Relaxed structures from a DFT study of Ti on C's site in C (Fd-3m); neutral

They can include metastable forms, forms that only their symmetry keeps from distorting, and reference structures, such as a clean host or a free molecule. Many lattices were held, and may come from another functional.

A supercell with the defect (63 C and 1 Ti atoms), relaxed in r2SCAN:
64
Lattice="0 0 7.1222 0 -7.1222 0 7.1222 0 0" pbc="T T T"
Ti 0.158 -6.39 0.158
C 2.286 -4.856 0.435
C 3.997 -3.107 0.448
C 5.747 -1.395 0.435
C 2.215 -1.325 0.443
C 4.004 -6.683 0.451
C 5.752 -4.862 0.499
C 0.452 -3.114 0.451
C 3.122 -5.781 1.338
C 1.337 -4.001 1.336
C 4.871 -3.98 1.349
C 3.11 -2.219 1.326
C 6.672 -2.231 1.338
C 4.891 -0.446 1.336
C 1.352 -0.462 1.352
C 6.523 -5.632 1.593
C 2.215 -6.675 2.215
C 3.999 -4.894 2.237
C 2.222 -3.107 2.222
C 5.785 -3.108 2.237
C 0.443 -1.325 2.215
C 3.997 -1.332 2.222
C 5.747 -6.667 2.285
C 0.435 -4.856 2.285
C 1.339 -5.781 3.121
C 3.114 -4.001 3.113
C 1.326 -2.219 3.109
C 4.892 -2.223 3.113
C 3.11 -0.436 3.109
C 6.672 -0.448 3.121
C 4.868 -5.796 3.15
C 6.686 -3.978 3.15
C 0.452 -6.683 4.004
C 3.997 -6.68 3.997
C 2.238 -4.894 3.998
C 5.788 -4.898 4.024
C 0.448 -3.107 3.997
C 4.007 -3.117 4.007
C 2.222 -1.332 3.997
C 5.785 -1.347 3.998
C 3.151 -5.796 4.868
C 6.693 -5.803 4.893
C 1.35 -3.98 4.87
C 4.904 -4.014 4.904
C 6.686 -2.26 4.868
C 3.114 -2.223 4.891
C 4.871 -0.459 4.87
C 1.337 -0.446 4.891
C 2.286 -6.667 5.746
C 0.435 -1.395 5.746
C 5.752 -6.731 5.752
C 0.499 -4.862 5.752
C 4.024 -4.898 5.788
C 2.238 -3.108 5.784
C 5.788 -3.134 5.788
C 3.999 -1.347 5.784
C 1.593 -5.632 6.522
C 6.523 -0.703 6.523
C 4.894 -5.803 6.693
C 3.151 -3.978 6.686
C 6.693 -4.003 6.693
C 4.868 -2.26 6.686
C 1.339 -2.231 6.671
C 3.122 -0.448 6.671

A supercell with the defect (215 C and 1 Ti atoms), relaxed in r2SCAN:
216
Lattice="0 0 10.6834 0 -10.6834 0 10.6834 0 0" pbc="T T T"
Ti 0.167 -9.96 0.164
C 4.012 -10.236 0.443
C 5.79 -8.457 0.448
C 2.295 -8.409 0.433
C 4.032 -6.653 0.445
C 2.23 -4.893 0.446
C 5.784 -4.894 0.446
C 9.347 -4.9 0.448
C 0.443 -3.122 0.443
C 4.007 -3.117 0.443
C 7.544 -3.142 0.445
C 9.299 -1.405 0.433
C 2.219 -1.329 0.439
C 5.783 -1.339 0.446
C 7.56 -10.248 0.454
C 9.311 -8.421 0.503
C 0.455 -6.67 0.454
C 7.556 -6.666 0.454
C 3.129 -9.339 1.335
C 6.672 -9.348 1.344
C 1.34 -7.558 1.34
C 4.903 -7.56 1.339
C 3.122 -5.779 1.337
C 6.67 -5.779 1.34
C 10.238 -5.782 1.344
C 1.335 -4.005 1.335
C 4.894 -4.004 1.335
C 8.451 -4.013 1.339
C 3.116 -2.226 1.326
C 6.669 -2.231 1.337
C 10.229 -2.238 1.335
C 4.895 -0.445 1.335
C 8.448 -0.449 1.34
C 8.428 -7.538 1.356
C 1.357 -0.467 1.359
C 10.081 -9.191 1.6
C 2.22 -10.233 2.22
C 5.783 -10.239 2.229
C 4.012 -8.454 2.228
C 7.55 -8.454 2.245
C 2.23 -6.671 2.229
C 5.785 -6.672 2.231
C 9.345 -6.66 2.245
C 0.446 -4.893 2.229
C 4.005 -4.891 2.227
C 7.562 -4.895 2.231
C 2.222 -3.111 2.222
C 5.781 -3.115 2.227
C 9.344 -3.122 2.228
C 0.439 -1.329 2.22
C 4.001 -1.332 2.222
C 7.561 -1.339 2.229
C 9.299 -10.225 2.296
C 0.432 -8.409 2.296
C 1.334 -9.339 3.13
C 4.897 -9.345 3.12
C 3.118 -7.565 3.118
C 6.669 -7.562 3.126
C 1.336 -5.779 3.122
C 4.894 -5.782 3.118
C 8.453 -5.779 3.126
C 3.114 -4 3.114
C 6.673 -4.004 3.118
C 10.235 -4.007 3.12
C 1.325 -2.226 3.117
C 4.891 -2.224 3.114
C 8.455 -2.228 3.118
C 3.116 -0.435 3.117
C 6.669 -0.446 3.122
C 10.229 -0.444 3.13
C 8.413 -9.351 3.166
C 10.241 -7.523 3.166
C 0.443 -10.236 4.012
C 4.007 -10.237 4.007
C 7.543 -10.238 4.032
C 2.228 -8.454 4.012
C 5.784 -8.456 4.013
C 9.339 -8.449 4.031
C 0.444 -6.653 4.032
C 4.007 -6.673 4.007
C 7.565 -6.675 4.014
C 2.227 -4.891 4.005
C 5.785 -4.895 4.008
C 9.346 -4.893 4.013
C 0.444 -3.117 4.007
C 4.003 -3.113 4.003
C 7.564 -3.117 4.007
C 2.222 -1.332 4.001
C 5.781 -1.337 4.005
C 9.344 -1.338 4.012
C 3.12 -9.345 4.897
C 6.667 -9.349 4.909
C 10.236 -9.346 4.905
C 1.338 -7.56 4.904
C 4.897 -7.564 4.897
C 8.454 -7.564 4.91
C 3.118 -5.782 4.895
C 6.676 -5.786 4.9
C 10.239 -5.777 4.909
C 1.335 -4.004 4.895
C 4.895 -4.004 4.895
C 8.455 -4.007 4.897
C 3.114 -2.224 4.891
C 6.673 -2.227 4.895
C 10.235 -2.229 4.897
C 1.335 -0.445 4.896
C 4.894 -0.444 4.895
C 8.451 -0.448 4.904
C 2.23 -10.239 5.783
C 5.784 -10.239 5.784
C 9.347 -10.242 5.79
C 0.449 -8.457 5.79
C 4.013 -8.456 5.783
C 7.566 -8.458 5.795
C 2.231 -6.672 5.785
C 5.789 -6.677 5.789
C 9.348 -6.676 5.795
C 0.446 -4.894 5.784
C 4.008 -4.895 5.785
C 7.567 -4.899 5.789
C 2.227 -3.115 5.781
C 5.785 -3.118 5.785
C 9.346 -3.123 5.783
C 0.446 -1.339 5.783
C 4.005 -1.337 5.781
C 7.562 -1.341 5.785
C 8.458 -9.353 6.681
C 1.344 -9.348 6.672
C 4.909 -9.349 6.667
C 3.126 -7.562 6.67
C 6.681 -7.568 6.681
C 10.244 -7.568 6.681
C 1.34 -5.779 6.67
C 4.9 -5.786 6.676
C 8.459 -5.791 6.681
C 3.118 -4.004 6.673
C 6.676 -4.009 6.676
C 10.239 -4.019 6.667
C 1.337 -2.232 6.669
C 4.894 -2.227 6.673
C 8.453 -2.236 6.67
C 10.238 -0.453 6.672
C 3.122 -0.446 6.669
C 6.67 -0.45 6.67
C 4.032 -10.238 7.543
C 2.245 -8.454 7.55
C 0.445 -3.142 7.543
C 9.345 -1.355 7.55
C 0.455 -10.248 7.559
C 7.556 -10.247 7.556
C 5.795 -8.458 7.566
C 9.354 -8.464 7.574
C 0.454 -6.666 7.556
C 4.014 -6.675 7.565
C 7.572 -6.682 7.572
C 2.231 -4.895 7.562
C 5.789 -4.899 7.567
C 9.348 -4.905 7.566
C 4.007 -3.117 7.564
C 7.565 -3.124 7.565
C 2.23 -1.339 7.561
C 5.785 -1.341 7.562
C 3.166 -9.351 8.413
C 10.256 -9.366 8.449
C 1.356 -7.538 8.428
C 10.241 -2.276 8.413
C 8.428 -0.466 8.428
C 1.34 -0.45 8.448
C 6.681 -9.353 8.458
C 4.91 -7.564 8.454
C 8.466 -7.575 8.466
C 3.126 -5.779 8.453
C 6.681 -5.791 8.459
C 10.244 -5.79 8.458
C 1.338 -4.013 8.451
C 4.897 -4.007 8.455
C 8.454 -4.02 8.454
C 3.118 -2.228 8.455
C 6.669 -2.235 8.453
C 4.904 -0.448 8.451
C 9.312 -10.295 9.311
C 2.296 -10.226 9.298
C 5.79 -10.242 9.347
C 0.502 -8.421 9.311
C 4.031 -8.449 9.339
C 2.245 -6.66 9.344
C 5.795 -6.676 9.348
C 0.449 -4.9 9.347
C 4.013 -4.893 9.346
C 7.566 -4.905 9.348
C 2.228 -3.122 9.344
C 5.784 -3.123 9.346
C 9.339 -3.141 9.339
C 0.433 -1.406 9.298
C 7.55 -1.355 9.344
C 4.012 -1.338 9.344
C 7.574 -8.464 9.354
C 9.354 -6.684 9.354
C 1.6 -9.19 10.079
C 10.08 -0.71 10.079
C 4.905 -9.346 10.237
C 6.681 -7.568 10.244
C 3.166 -7.523 10.241
C 1.343 -5.782 10.238
C 4.909 -5.777 10.239
C 8.458 -5.79 10.244
C 3.12 -4.007 10.236
C 6.667 -4.019 10.239
C 10.236 -4.015 10.237
C 8.413 -2.276 10.241
C 1.334 -2.239 10.229
C 4.897 -2.229 10.236
C 6.672 -0.453 10.238
C 3.129 -0.444 10.229
C 8.45 -9.366 10.257
C 10.256 -7.559 10.257

A supercell with the defect (63 C and 1 Ti atoms), relaxed in HSE06 with r2SCAN's correction to the forces for the k-mesh:
64
Lattice="0 0 7.0868 0 -7.0868 0 7.0868 0 0" pbc="T T T"
Ti 0.154 -6.355 0.153
C 3.986 -6.652 0.45
C 2.277 -4.833 0.436
C 0.451 -3.1 0.45
C 3.979 -3.093 0.447
C 5.719 -1.391 0.436
C 2.207 -1.321 0.44
C 5.725 -4.839 0.496
C 3.107 -5.753 1.334
C 1.331 -3.982 1.333
C 4.846 -3.96 1.345
C 3.094 -2.208 1.322
C 6.639 -2.221 1.334
C 1.344 -0.458 1.345
C 4.867 -0.445 1.333
C 6.49 -5.605 1.587
C 2.207 -6.643 2.205
C 3.982 -4.872 2.227
C 2.214 -3.093 2.212
C 5.758 -3.096 2.227
C 0.442 -1.321 2.205
C 3.979 -1.328 2.212
C 5.719 -6.639 2.275
C 0.438 -4.833 2.275
C 1.332 -5.753 3.108
C 4.844 -5.767 3.137
C 3.099 -3.981 3.1
C 6.653 -3.959 3.137
C 1.32 -2.208 3.096
C 4.867 -2.213 3.1
C 3.094 -0.434 3.096
C 6.639 -0.447 3.108
C 0.451 -6.652 3.984
C 3.979 -6.649 3.977
C 2.229 -4.872 3.98
C 5.762 -4.876 4.004
C 0.448 -3.093 3.977
C 3.989 -3.103 3.988
C 2.214 -1.328 3.977
C 5.758 -1.343 3.98
C 3.135 -5.767 4.846
C 1.344 -3.96 4.848
C 6.652 -2.249 4.846
C 4.846 -0.458 4.848
C 6.66 -5.774 4.872
C 4.88 -3.994 4.881
C 3.099 -2.213 4.869
C 1.331 -0.445 4.869
C 5.725 -6.698 5.723
C 2.277 -6.638 5.717
C 0.497 -4.839 5.723
C 0.438 -1.391 5.717
C 4.006 -4.876 5.76
C 2.229 -3.096 5.756
C 5.762 -3.12 5.76
C 3.982 -1.343 5.756
C 1.585 -5.605 6.492
C 6.491 -0.7 6.492
C 1.333 -2.221 6.64
C 3.107 -0.447 6.64
C 4.87 -5.774 6.662
C 3.135 -3.959 6.654
C 6.66 -3.984 6.662
C 4.845 -2.25 6.654

A supercell with the defect (63 C and 1 Ti atoms), relaxed in PBEsol with r2SCAN's correction to the forces for the k-mesh:
64
Lattice="0 0 7.1099 0 -7.1099 0 7.1099 0 0" pbc="T T T"
Ti 0.145 -6.366 0.143
C 2.284 -4.849 0.439
C 3.992 -3.103 0.449
C 5.738 -1.395 0.439
C 2.212 -1.323 0.441
C 3.999 -6.675 0.452
C 5.744 -4.856 0.497
C 0.453 -3.111 0.452
C 3.117 -5.772 1.339
C 1.336 -3.995 1.337
C 3.104 -2.215 1.327
C 6.661 -2.228 1.339
C 1.344 -0.456 1.345
C 4.884 -0.447 1.337
C 4.863 -3.974 1.351
C 6.511 -5.622 1.595
C 2.212 -6.664 2.21
C 3.995 -4.889 2.235
C 2.221 -3.103 2.219
C 5.777 -3.106 2.235
C 0.443 -1.323 2.21
C 3.992 -1.332 2.219
C 5.739 -6.662 2.282
C 0.44 -4.85 2.282
C 1.337 -5.772 3.118
C 4.861 -5.786 3.148
C 3.109 -3.994 3.111
C 6.674 -3.972 3.148
C 1.325 -2.215 3.105
C 4.883 -2.22 3.111
C 3.103 -0.436 3.105
C 6.661 -0.449 3.118
C 0.453 -6.675 3.998
C 3.992 -6.672 3.99
C 2.236 -4.888 3.993
C 5.781 -4.892 4.017
C 0.451 -3.103 3.99
C 4.003 -3.114 4.001
C 2.221 -1.332 3.99
C 5.777 -1.348 3.993
C 3.146 -5.786 4.862
C 6.682 -5.794 4.888
C 1.349 -3.974 4.864
C 4.896 -4.007 4.898
C 6.674 -2.257 4.862
C 3.109 -2.22 4.885
C 4.863 -0.46 4.864
C 1.335 -0.447 4.886
C 2.284 -6.661 5.737
C 5.744 -6.72 5.743
C 0.499 -4.856 5.743
C 0.44 -1.395 5.737
C 4.019 -4.892 5.779
C 2.237 -3.106 5.775
C 5.781 -3.13 5.779
C 3.995 -1.348 5.775
C 1.594 -5.622 6.513
C 6.51 -0.705 6.513
C 4.886 -5.794 6.684
C 3.146 -3.972 6.676
C 6.682 -3.998 6.684
C 4.861 -2.257 6.676
C 1.337 -2.228 6.662
C 3.117 -0.449 6.662
